Relaxed structures: HfPtCuIn

One point defect at a time was put into HfPtCuIn: Hf vacancy; O interstitial; B interstitial. The perfect cell has 32 atoms. Its lattice was held, and the atoms relaxed.

A neutral Hf vacancy in HfPtCuIn (F-43m), 32-atom cell, relaxed in r2SCAN:
{"group": "F-43m", "cell": {"a": 12.95}, "sites": [["Cu", "16e", 0.0717, 0.0717, 0.9283], ["Cu", "16e", 0.1261, 0.1261, 0.3739], ["Hf", "4b", 0, 0, 0.5], ["Hf", "24g", 0.0064, 0.25, 0.75], ["In", "4c", 0.25, 0.25, 0.25], ["In", "4d", 0.25, 0.25, 0.75], ["In", "24f", 0, 0, 0.2537], ["Pt", "16e", 0.1261, 0.1261, 0.6261], ["Pt", "16e", 0.1281, 0.1281, 0.1281]]}

A neutral Hf vacancy in HfPtCuIn (F-43m), 32-atom cell, relaxed in PBEsol:
{"group": "F-43m", "cell": {"a": 12.88}, "sites": [["Cu", "16e", 0.0727, 0.0727, 0.9273], ["Cu", "16e", 0.1264, 0.1264, 0.3736], ["Hf", "4b", 0, 0, 0.5], ["Hf", "24g", 0.0067, 0.25, 0.75], ["In", "4c", 0.25, 0.25, 0.25], ["In", "4d", 0.25, 0.25, 0.75], ["In", "24f", 0, 0, 0.2537], ["Pt", "16e", 0.1258, 0.1258, 0.6258], ["Pt", "16e", 0.1279, 0.1279, 0.1279]]}

A neutral O interstitial in HfPtCuIn (F-43m), 32-atom cell, relaxed in r2SCAN:
33
Lattice="0 6.4749 6.4749 6.4749 0 6.4749 6.4749 6.4749 0" pbc="T T T"
Hf 3.286 3.279 0.237
Cu 5.089 5.256 1.411
Cu 1.567 1.59 1.791
O 4.594 3.433 1.906
Hf 6.262 3.279 3.214
In 6.443 6.445 3.321
Hf 6.441 9.704 3.266
In 3.05 3.307 3.45
Cu 8.252 4.63 4.722
Pt 8.185 7.942 4.79
Cu 4.707 1.588 4.933
Cu 1.631 4.971 4.868
Pt 4.75 4.876 4.965
Cu 4.732 8.147 5.028
In 6.633 9.646 6.341
In 6.526 3.228 6.448
Hf 6.603 6.349 6.372
In 9.653 6.445 6.531
In 3.127 6.498 6.534
Hf 9.709 9.705 6.533
Pt 5.086 7.723 7.888
Cu 4.993 4.892 7.981
Pt 11.408 8.036 8.041
Pt 7.995 11.269 8.141
Pt 8.01 4.875 8.224
Cu 7.947 8.151 8.243
In 9.835 9.709 9.615
Hf 9.733 6.509 9.716
Hf 9.76 12.86 9.689
In 6.441 6.499 9.846
Pt 8.197 8.209 11.252
Pt 11.309 11.271 11.454
Hf 6.575 6.587 12.875

A neutral O interstitial in HfPtCuIn (F-43m), 32-atom cell, relaxed in PBEsol:
33
Lattice="0 6.4402 6.4402 6.4402 0 6.4402 6.4402 6.4402 0" pbc="T T T"
Hf 3.261 3.262 0.231
Cu 5.07 5.224 1.395
Cu 1.558 1.577 1.788
O 4.579 3.408 1.885
Hf 6.232 3.262 3.204
In 6.404 6.409 3.31
Hf 6.405 9.65 3.253
In 3.035 3.29 3.43
Cu 8.21 4.608 4.694
Cu 1.617 4.932 4.847
Pt 8.14 7.902 4.765
Cu 4.676 1.575 4.907
Pt 4.724 4.849 4.942
Cu 4.703 8.098 4.996
Hf 6.567 6.321 6.338
In 6.592 9.588 6.312
In 6.491 3.213 6.413
In 9.594 6.409 6.502
In 3.104 6.462 6.494
Hf 9.652 9.65 6.499
Cu 4.969 4.876 7.936
Pt 5.041 7.684 7.863
Pt 11.35 7.988 7.994
Pt 7.948 11.214 8.095
Pt 7.963 4.847 8.18
Cu 7.91 8.103 8.203
In 9.794 9.667 9.553
Hf 9.711 12.793 9.634
Hf 9.683 6.468 9.661
In 6.412 6.463 9.799
Pt 8.162 8.179 11.183
Pt 11.252 11.217 11.397
Hf 6.547 6.561 12.798

A neutral B interstitial in HfPtCuIn (F-43m), 32-atom cell, relaxed in r2SCAN:
33
Lattice="0 6.4749 6.4749 6.4749 0 6.4749 6.4749 6.4749 0" pbc="T T T"
Cu 1.608 1.614 1.635
B 4.856 3.337 1.643
Cu 4.854 5.251 1.641
In 3.193 3.221 3.305
Hf 6.475 3.299 3.261
Hf 9.694 6.415 3.281
Hf 3.199 6.484 3.302
In 6.512 6.474 3.3
Cu 4.87 1.621 4.888
Cu 1.62 4.797 4.884
Cu 8.095 4.8 4.884
Pt 4.83 4.853 4.921
Cu 4.845 8.096 4.867
Pt 8.093 8.098 4.879
In 6.443 3.219 6.533
Hf 9.712 3.295 6.5
Hf 6.492 6.415 6.481
Hf 0.039 6.485 6.46
In 3.193 6.48 6.453
In 9.675 6.478 6.46
In 6.519 9.694 6.457
Hf 9.731 9.699 6.519
Cu 4.854 4.913 8.115
Pt 8.057 4.857 8.141
Pt 4.858 7.779 8.121
Pt 11.332 8.004 8.12
Cu 8.102 8.089 8.132
Pt 8.133 11.332 8.09
In 9.744 9.695 9.703
Hf 12.931 9.702 9.717
In 6.52 6.473 9.783
Pt 11.356 11.328 11.319
Pt 8.092 8.137 11.353
